Relaxed structures: Fe2CrCSn

A uniaxial stress strained Fe2CrCSn along [001]. Positive strain is tensile. The atoms and the rest of the lattice relaxed, so that the only stress is the imposed one.

Fe2CrCSn (P4/mmm), spin-polarized, relaxed in mBEEF (VASP):
{"group": "P4/mmm", "cell": {"a": 3.892, "c": 4.03}, "sites": [["C", "1b", 0, 0, 0.5], ["Cr", "1a", 0, 0, 0], ["Fe", "2e", 0, 0.5, 0.5], ["Sn", "1c", 0.5, 0.5, 0]]}

Fe2CrCSn (P4/mmm), -3% uniaxial strain along [001], spin-polarized, relaxed in r2SCAN (our DFT code):
{"group": "P4/mmm", "cell": {"a": 3.924, "c": 3.939}, "sites": [["C", "1b", 0, 0, 0.5], ["Cr", "1a", 0, 0, 0], ["Fe", "2e", 0, 0.5, 0.5], ["Sn", "1c", 0.5, 0.5, 0]]}

Fe2CrCSn (P4/mmm), -3% uniaxial strain along [001], spin-polarized, relaxed in PBEsol (our DFT code):
{"group": "P4/mmm", "cell": {"a": 3.861, "c": 3.757}, "sites": [["C", "1b", 0, 0, 0.5], ["Cr", "1a", 0, 0, 0], ["Fe", "2e", 0, 0.5, 0.5], ["Sn", "1c", 0.5, 0.5, 0]]}

Fe2CrCSn (P4/mmm), -3% uniaxial strain along [001], spin-polarized, relaxed in mBEEF (VASP):
{"group": "P4/mmm", "cell": {"a": 3.907, "c": 3.91}, "sites": [["C", "1b", 0, 0, 0.5], ["Cr", "1a", 0, 0, 0], ["Fe", "2e", 0, 0.5, 0.5], ["Sn", "1c", 0.5, 0.5, 0]]}

Fe2CrCSn (P4/mmm), -3% uniaxial strain along [001], spin-polarized, relaxed in HSE06 (our DFT code) (doubtful):
{"group": "P4/mmm", "cell": {"a": 4.116, "c": 4.104}, "sites": [["C", "1b", 0, 0, 0.5], ["Cr", "1a", 0, 0, 0], ["Fe", "2e", 0, 0.5, 0.5], ["Sn", "1c", 0.5, 0.5, 0]]}

Fe2CrCSn (P4/mmm), -1.5% uniaxial strain along [001], spin-polarized, relaxed in r2SCAN (our DFT code):
{"group": "P4/mmm", "cell": {"a": 3.914, "c": 4.0}, "sites": [["C", "1b", 0, 0, 0.5], ["Cr", "1a", 0, 0, 0], ["Fe", "2e", 0, 0.5, 0.5], ["Sn", "1c", 0.5, 0.5, 0]]}

Fe2CrCSn (P4/mmm), -1.5% uniaxial strain along [001], spin-polarized, relaxed in PBEsol (our DFT code):
{"group": "P4/mmm", "cell": {"a": 3.844, "c": 3.816}, "sites": [["C", "1b", 0, 0, 0.5], ["Cr", "1a", 0, 0, 0], ["Fe", "2e", 0, 0.5, 0.5], ["Sn", "1c", 0.5, 0.5, 0]]}

Fe2CrCSn (P4/mmm), -1.5% uniaxial strain along [001], spin-polarized, relaxed in mBEEF (VASP):
{"group": "P4/mmm", "cell": {"a": 3.901, "c": 3.97}, "sites": [["C", "1b", 0, 0, 0.5], ["Cr", "1a", 0, 0, 0], ["Fe", "2e", 0, 0.5, 0.5], ["Sn", "1c", 0.5, 0.5, 0]]}

Fe2CrCSn (P4/mmm), -1.5% uniaxial strain along [001], spin-polarized, relaxed in HSE06 (our DFT code) (doubtful):
{"group": "P4/mmm", "cell": {"a": 4.103, "c": 4.167}, "sites": [["C", "1b", 0, 0, 0.5], ["Cr", "1a", 0, 0, 0], ["Fe", "2e", 0, 0.5, 0.5], ["Sn", "1c", 0.5, 0.5, 0]]}

Fe2CrCSn (P4/mmm), +1.5% uniaxial strain along [001], spin-polarized, relaxed in r2SCAN (our DFT code):
{"group": "P4/mmm", "cell": {"a": 3.899, "c": 4.122}, "sites": [["C", "1b", 0, 0, 0.5], ["Cr", "1a", 0, 0, 0], ["Fe", "2e", 0, 0.5, 0.5], ["Sn", "1c", 0.5, 0.5, 0]]}

Fe2CrCSn (P4/mmm), +1.5% uniaxial strain along [001], spin-polarized, relaxed in PBEsol (our DFT code):
{"group": "P4/mmm", "cell": {"a": 3.813, "c": 3.932}, "sites": [["C", "1b", 0, 0, 0.5], ["Cr", "1a", 0, 0, 0], ["Fe", "2e", 0, 0.5, 0.5], ["Sn", "1c", 0.5, 0.5, 0]]}

Fe2CrCSn (P4/mmm), +1.5% uniaxial strain along [001], spin-polarized, relaxed in mBEEF (VASP):
{"group": "P4/mmm", "cell": {"a": 3.886, "c": 4.091}, "sites": [["C", "1b", 0, 0, 0.5], ["Cr", "1a", 0, 0, 0], ["Fe", "2e", 0, 0.5, 0.5], ["Sn", "1c", 0.5, 0.5, 0]]}

Fe2CrCSn (P4/mmm), +1.5% uniaxial strain along [001], spin-polarized, relaxed in HSE06 (our DFT code) (doubtful):
{"group": "P4/mmm", "cell": {"a": 4.087, "c": 4.294}, "sites": [["C", "1b", 0, 0, 0.5], ["Cr", "1a", 0, 0, 0], ["Fe", "2e", 0, 0.5, 0.5], ["Sn", "1c", 0.5, 0.5, 0]]}

Fe2CrCSn (P4/mmm), +3% uniaxial strain along [001], spin-polarized, relaxed in r2SCAN (our DFT code):
{"group": "P4/mmm", "cell": {"a": 3.896, "c": 4.183}, "sites": [["C", "1b", 0, 0, 0.5], ["Cr", "1a", 0, 0, 0], ["Fe", "2e", 0, 0.5, 0.5], ["Sn", "1c", 0.5, 0.5, 0]]}

Fe2CrCSn (P4/mmm), +3% uniaxial strain along [001], spin-polarized, relaxed in PBEsol (our DFT code):
{"group": "P4/mmm", "cell": {"a": 3.8, "c": 3.99}, "sites": [["C", "1b", 0, 0, 0.5], ["Cr", "1a", 0, 0, 0], ["Fe", "2e", 0, 0.5, 0.5], ["Sn", "1c", 0.5, 0.5, 0]]}

Fe2CrCSn (P4/mmm), +3% uniaxial strain along [001], spin-polarized, relaxed in mBEEF (VASP):
{"group": "P4/mmm", "cell": {"a": 3.88, "c": 4.152}, "sites": [["C", "1b", 0, 0, 0.5], ["Cr", "1a", 0, 0, 0], ["Fe", "2e", 0, 0.5, 0.5], ["Sn", "1c", 0.5, 0.5, 0]]}

Fe2CrCSn (P4/mmm), +3% uniaxial strain along [001], spin-polarized, relaxed in HSE06 (our DFT code) (doubtful):
{"group": "P4/mmm", "cell": {"a": 4.083, "c": 4.358}, "sites": [["C", "1b", 0, 0, 0.5], ["Cr", "1a", 0, 0, 0], ["Fe", "2e", 0, 0.5, 0.5], ["Sn", "1c", 0.5, 0.5, 0]]}

Fe2CrCSn (P4/mmm), +3% uniaxial strain along [001], other dimensions held, spin-polarized, relaxed in r2SCAN (our DFT code):
{"group": "P4/mmm", "cell": {"a": 3.906, "c": 4.183}, "sites": [["C", "1b", 0, 0, 0.5], ["Cr", "1a", 0, 0, 0], ["Fe", "2e", 0, 0.5, 0.5], ["Sn", "1c", 0.5, 0.5, 0]]}

Fe2CrCSn (P4/mmm), +3% uniaxial strain along [001], other dimensions held, spin-polarized, relaxed in PBEsol (our DFT code):
{"group": "P4/mmm", "cell": {"a": 3.827, "c": 3.99}, "sites": [["C", "1b", 0, 0, 0.5], ["Cr", "1a", 0, 0, 0], ["Fe", "2e", 0, 0.5, 0.5], ["Sn", "1c", 0.5, 0.5, 0]]}

Fe2CrCSn (P4/mmm), +3% uniaxial strain along [001], other dimensions held, spin-polarized, relaxed in mBEEF (VASP):
{"group": "P4/mmm", "cell": {"a": 3.892, "c": 4.152}, "sites": [["C", "1b", 0, 0, 0.5], ["Cr", "1a", 0, 0, 0], ["Fe", "2e", 0, 0.5, 0.5], ["Sn", "1c", 0.5, 0.5, 0]]}

Fe2CrCSn (P4/mmm), +3% uniaxial strain along [001], other dimensions held, spin-polarized, relaxed in HSE06 (our DFT code) (doubtful):
{"group": "P4/mmm", "cell": {"a": 4.092, "c": 4.358}, "sites": [["C", "1b", 0, 0, 0.5], ["Cr", "1a", 0, 0, 0], ["Fe", "2e", 0, 0.5, 0.5], ["Sn", "1c", 0.5, 0.5, 0]]}
